Trigonal Co2Ag2AlP from first principles

Co2Ag2AlP was built from Co2Ag2AlAs (P3m1; itself made from Ni2Ge by substitution) by replacing As by P.

PBE: plane-wave DFT (VASP), gave the structure
SevenNet-l3i5: machine-learned potential, relaxed for itself

Computing times, on virtual CPUs of a shared server
Method | k-points | One run
PBE (VASP) | 10×10×6 | 92 s on 1 CPU
SevenNet-l3i5 | n/a | under 1 s on 1 CPU
One run is the wall time to compute the 6-atom cell from scratch, at fixed geometry with those k-points, plus any analysis of its bands, orbitals and charges, which differs between methods.

The density of states is a broadened average over interpolated bands, and can be 20% or more from the value at the Fermi level itself. The properties listed below are for a state with no moment on Co. The formation energy's elemental references include orthorhombic P.

The crystal is trigonal, P3m1 (No. 156), with a = 3.948 Å, c = 6.514 Å. Its sites are Al 1a (0, 0, 0.713); Co 1c (2/3, 1/3, 0.736), 1b (1/3, 2/3, 0.479); P 1c (2/3, 1/3, 0.416); Ag 1a (0, 0, 0.201), 1b (1/3, 2/3, 0.954).

At 0 K, SevenNet-l3i5 finds no imaginary vibration in a supercell of 48 atoms.

Method | Formation energy (eV/atom) | Volume per atom (Å³) | Bulk modulus (GPa) | Density of states at E_F (states/eV per atom)
PBE | −0.033 | 14.65 | n/a | 0.70
SevenNet-l3i5 | −0.145 | 14.68 | 88 | n/a

It has no band gap in PBE, and the states at the Fermi level are mainly Co d.